Relaxed structures: MgZnSi2O6

Films of MgZnSi2O6 with (001) faces were cut to different thicknesses. Each has the bulk's composition, and bare surfaces. Indices refer to the conventional cell of the ordered crystal (C2/c). The in-plane lattice was held at the bulk's, and all atoms relaxed.

MgZnSi2O6 (C2/c), relaxed in r2SCAN+D3(BJ):
{"group": "C2/c", "cell": {"a": 9.625, "b": 9.022, "c": 5.252, "beta": 110.17}, "sites": [["Mg", "4e", 0, 0.0993, 0.75], ["O", "8f", 0.1206, 0.2565, 0.6271], ["O", "8f", 0.1231, 0.0831, 0.1496], ["O", "8f", 0.1415, 0.4703, 0.978], ["Si", "8f", 0.1969, 0.4142, 0.7334], ["Zn", "4e", 0, 0.2407, 0.25]]}

The (001) surface of MgZnSi2O6 (C2/c), 5.0 Å film, relaxed in HSE06:
20
Lattice="6.682 -0.0146 0 -0.4106 6.6693 0 0 0 17.6711" pbc="T T F"
O 2.364 4.783 6.967
O 6.305 5.443 7.159
Mg 0.069 1.026 7.51
Si 0.913 4.521 7.618
Zn 4.229 5.063 7.632
O 4.843 0.56 7.809
O 2.062 0.719 7.83
O 0.445 2.977 7.914
Si 3.525 1.309 8.304
O 3.758 2.875 8.422
O 1.139 5.076 9.249
Si 1.371 6.642 9.367
O 3.245 0.562 9.841
O 4.451 4.974 9.757
O 0.464 0.722 9.862
Zn 0.668 2.887 10.039
Si 3.983 3.429 10.053
Mg 5.238 0.256 10.161
O 5.273 2.493 10.512
O 2.533 3.168 10.704

The (001) surface of MgZnSi2O6 (C2/c), 5.0 Å film, relaxed in PBEsol:
20
Lattice="6.6535 0 0 -0.3944 6.6418 0 0 0 17.6711" pbc="T T F"
O 2.378 4.779 6.957
O 6.281 5.444 7.16
Mg 0.068 1.002 7.479
Si 0.926 4.498 7.62
Zn 4.221 5.069 7.644
O 4.82 0.565 7.772
O 2.045 0.708 7.822
O 0.446 2.947 7.907
Si 3.509 1.322 8.295
O 3.743 2.9 8.403
O 1.15 5.03 9.268
Si 1.384 6.607 9.376
O 3.242 0.579 9.85
O 4.447 4.982 9.764
O 0.467 0.722 9.899
Zn 0.672 2.861 10.027
Si 3.966 3.431 10.051
Mg 5.219 0.286 10.192
O 5.265 2.486 10.511
O 2.514 3.151 10.714

The (001) surface of MgZnSi2O6 (C2/c), 5.0 Å film, relaxed in r2SCAN:
20
Lattice="6.6382 -0.0143 0 -0.4078 6.6257 0 0 0 17.6711" pbc="T T F"
O 2.355 4.746 6.956
O 6.256 5.404 7.148
Mg 0.065 0.995 7.465
Si 0.907 4.477 7.612
Zn 4.208 5.03 7.628
O 4.803 0.557 7.763
O 2.037 0.708 7.832
O 0.428 2.937 7.904
Si 3.501 1.305 8.291
O 3.734 2.873 8.425
O 1.13 5.026 9.246
Si 1.363 6.593 9.38
O 3.236 0.565 9.839
O 4.436 4.962 9.767
O 0.47 0.716 9.908
Zn 0.656 2.868 10.044
Si 3.957 3.421 10.059
Mg 5.207 0.278 10.206
O 5.247 2.481 10.523
O 2.509 3.153 10.715

The (001) surface of MgZnSi2O6 (C2/c), 5.0 Å film, relaxed in r2SCAN+D3(BJ):
20
Lattice="6.5959 -0.0177 0 -0.4087 6.5833 0 0 0 17.6711" pbc="T T F"
O 2.338 4.704 6.94
O 6.207 5.362 7.131
Mg 0.06 0.975 7.42
Si 0.895 4.437 7.601
Zn 4.182 4.992 7.618
O 4.76 0.556 7.712
O 2.01 0.701 7.84
O 0.409 2.903 7.893
Si 3.48 1.298 8.283
O 3.713 2.865 8.436
O 1.116 4.981 9.235
Si 1.35 6.547 9.388
O 3.228 0.561 9.831
O 4.42 4.943 9.779
O 0.478 0.707 9.959
Zn 0.647 2.853 10.053
Si 3.934 3.408 10.07
Mg 5.178 0.287 10.251
O 5.218 2.465 10.54
O 2.491 3.141 10.731

The (001) surface of MgZnSi2O6 (C2/c), 7.4 Å film, relaxed in HSE06:
30
Lattice="6.682 -0.0146 0 -0.4106 6.6693 0 0 0 20.1478" pbc="T T F"
O 2.288 4.749 6.899
O 6.212 5.412 7.145
Zn 4.113 5.283 7.2
O 2.155 1.062 7.286
Mg 0.23 0.984 7.569
Si 0.859 4.535 7.651
O 4.732 0.516 8.003
O 0.367 3.016 8.055
Si 3.325 1.324 8.265
O 3.788 2.9 8.61
O 1.193 5.027 9.225
O 0.356 0.703 9.543
O 2.954 0.562 9.837
Si 1.106 6.389 10.048
Mg 5.102 0.375 10.074
Zn 0.633 2.738 10.074
Si 4.25 3.427 10.1
O 5.006 4.911 10.31
O 5.3 2.326 10.605
O 2.885 3.432 10.922
O 0.607 5.897 11.538
Si 5.744 5.327 11.883
O 5.265 0.014 12.144
O 0.926 2.489 12.092
Si 2.414 3.07 12.497
Mg 5.587 2.218 12.579
O 5.552 4.143 12.862
Zn 2.967 6.363 12.947
O 3.383 1.796 13.002
O 2.542 4.51 13.249

The (001) surface of MgZnSi2O6 (C2/c), 7.4 Å film, relaxed in PBEsol:
30
Lattice="6.6535 0 0 -0.3944 6.6418 0 0 0 20.1478" pbc="T T F"
O 2.301 4.739 6.896
Zn 4.111 5.251 7.235
O 6.183 5.407 7.158
O 2.134 1.053 7.261
Mg 0.204 0.962 7.568
Si 0.872 4.515 7.666
O 4.728 0.531 7.986
O 0.366 2.991 8.071
Si 3.307 1.339 8.245
O 3.783 2.929 8.572
O 1.216 4.988 9.253
O 0.351 0.699 9.549
O 2.96 0.582 9.841
Mg 5.072 0.375 10.074
Zn 0.64 2.732 10.074
Si 4.241 3.436 10.081
Si 1.129 6.368 10.067
O 5.009 4.92 10.307
O 5.281 2.323 10.599
O 2.857 3.441 10.895
O 0.65 5.881 11.576
Si 5.745 5.312 11.903
O 0.914 2.474 12.077
O 5.248 0.041 12.162
Si 2.405 3.07 12.481
Mg 5.552 2.192 12.58
O 5.529 4.124 12.887
Zn 2.949 6.347 12.913
O 3.375 1.783 12.99
O 2.545 4.509 13.251

The (001) surface of MgZnSi2O6 (C2/c), 7.4 Å film, relaxed in r2SCAN:
30
Lattice="6.6382 -0.0143 0 -0.4078 6.6257 0 0 0 20.1478" pbc="T T F"
O 2.279 4.714 6.898
Zn 4.097 5.219 7.225
O 6.162 5.375 7.157
O 2.132 1.05 7.279
Mg 0.203 0.964 7.568
Si 0.855 4.497 7.66
O 4.716 0.525 7.991
O 0.348 2.984 8.061
Si 3.307 1.329 8.248
O 3.762 2.913 8.589
O 1.198 4.98 9.237
O 0.357 0.694 9.549
O 2.953 0.57 9.837
Mg 5.066 0.37 10.074
Zn 0.633 2.724 10.074
Si 4.221 3.421 10.089
Si 1.116 6.347 10.059
O 4.983 4.898 10.311
O 5.26 2.314 10.598
O 2.851 3.422 10.91
O 0.636 5.859 11.559
Si 5.72 5.296 11.899
O 0.909 2.455 12.087
O 5.242 0.03 12.157
Si 2.389 3.051 12.488
Mg 5.539 2.176 12.579
O 5.511 4.107 12.869
Zn 2.918 6.331 12.923
O 3.359 1.775 12.99
O 2.522 4.485 13.25

The (001) surface of MgZnSi2O6 (C2/c), 7.4 Å film, relaxed in r2SCAN+D3(BJ):
30
Lattice="6.5959 -0.0177 0 -0.4087 6.5833 0 0 0 20.1478" pbc="T T F"
O 2.263 4.675 6.885
Zn 4.075 5.168 7.223
O 6.116 5.337 7.154
O 2.117 1.039 7.273
Mg 0.191 0.953 7.567
Si 0.847 4.461 7.654
O 4.695 0.525 7.987
O 0.33 2.956 8.056
Si 3.288 1.326 8.242
O 3.731 2.912 8.587
O 1.196 4.936 9.234
O 0.359 0.689 9.55
O 2.945 0.57 9.835
Mg 5.034 0.366 10.074
Zn 0.634 2.713 10.074
Si 4.188 3.406 10.09
Si 1.115 6.302 10.058
O 4.954 4.876 10.313
O 5.225 2.301 10.597
O 2.819 3.406 10.914
O 0.648 5.817 11.561
Si 5.687 5.263 11.905
O 0.894 2.424 12.092
O 5.214 0.037 12.161
Si 2.366 3.029 12.494
Mg 5.499 2.149 12.58
O 5.47 4.077 12.875
Zn 2.88 6.294 12.925
O 3.337 1.758 12.994
O 2.496 4.456 13.262

The (001) surface of MgZnSi2O6 (C2/c), 9.9 Å film, relaxed in r2SCAN+D3(BJ):
40
Lattice="6.5959 -0.0177 0 -0.4087 6.5833 0 0 0 22.6244" pbc="T T F"
O 2.234 4.65 6.981
O 6.068 5.352 7.058
O 1.978 0.823 7.211
Mg 0.063 0.843 7.406
Si 0.75 4.449 7.532
Zn 4.055 5.068 7.476
O 0.178 2.911 7.715
O 4.647 0.527 7.906
Si 3.159 1.124 8.161
O 3.373 2.678 8.602
O 0.869 4.796 9.26
O 0.292 0.689 9.572
Zn 0.211 2.773 9.628
O 4.296 4.845 9.617
O 2.887 0.384 9.729
Mg 4.978 0.165 10.02
Si 3.855 3.364 9.982
Si 1.042 6.229 10.019
O 5.113 2.494 10.609
O 2.556 3.203 11.006
O 0.916 5.922 11.618
O 5.363 0.03 12.015
Mg 5.498 2.359 12.604
Si 2.429 2.896 12.605
Si 6.212 5.743 12.642
O 0.993 2.158 12.896
O 5.771 4.263 13.007
Zn 3.26 6.352 12.996
O 3.588 1.853 13.052
O 2.602 4.329 13.365
O 0.098 6.448 14.023
Si 0.721 1.418 14.463
O 5.829 1.997 14.719
O 3.293 6.214 14.909
Zn 6.012 4.04 15.149
Si 2.722 4.676 15.092
Mg 3.817 1.698 15.218
O 1.902 1.719 15.414
O 4 3.755 15.567
O 1.237 4.475 15.643
